HfTi2TaO8 (Pmmm)

This crystal was built from HfTi2VO8 (Pmmm; itself made from TiO2 by substitution) by replacing V by Ta.

The geometry is from PBE (VASP, 520 eV cutoff) under symmetry constraints. Values from the machine-learned potential SevenNet-l3i5 follow a separate relaxation.

Computing times, on virtual CPUs of a shared server
Method | k-points | One run
PBE (VASP) | 11×5×5 | 4.7 min on 12 CPUs
revTPSS (VASP) | 11×5×5 | 7.3 min on 16 CPUs
SevenNet-l3i5 | n/a | 1.3 s on 1 CPU
One run is the wall time to compute the 12-atom cell from scratch, at fixed geometry with those k-points, plus any analysis of its bands, orbitals and charges, which differs between methods.

The density of states is a broadened average over interpolated bands, and can be 20% or more from the value at the Fermi level itself. The orbitals' densities at the program's own Fermi level add up to more than the PBE density of states. Two such values in three are over 10% too low, and some by half. PBE often misses the gap of magnetic compounds like this one. The spins were started parallel, and another order may lie lower.

data_HfTi2TaO8
_symmetry_space_group_name_H-M 'Pmmm'
_symmetry_Int_Tables_number 47
_cell_length_a 3.07
_cell_length_b 6.725
_cell_length_c 6.762
_cell_angle_alpha 90
_cell_angle_beta 90
_cell_angle_gamma 90
loop_
_atom_site_label
_atom_site_fract_x
_atom_site_fract_y
_atom_site_fract_z
O1 0.5 0.3069 0
O2 0 0.5 0.3036
O3 0.5 0.2033 0.5
O4 0 0 0.1923
Ti1 0 0.5 0
Ti2 0.5 0 0
Ta1 0.5 0.5 0.5
Hf1 0 0 0.5

Formation energy (eV/atom): PBE gives −3.042
Spin moment per atom (μB): PBE gives 0.05
Volume per atom (Å³): PBE gives 11.63, SevenNet-l3i5 gives 11.66
Bulk modulus (GPa): SevenNet-l3i5 gives 209
Density of states within 0.4 eV of E_F (states/eV per atom): PBE gives 0.31

It has no band gap in PBE, and the states at the Fermi level are mainly Ti d and Ta d.

At 0 K, SevenNet-l3i5 finds it unstable, with imaginary vibration at the zone centre (down to 176i cm⁻¹).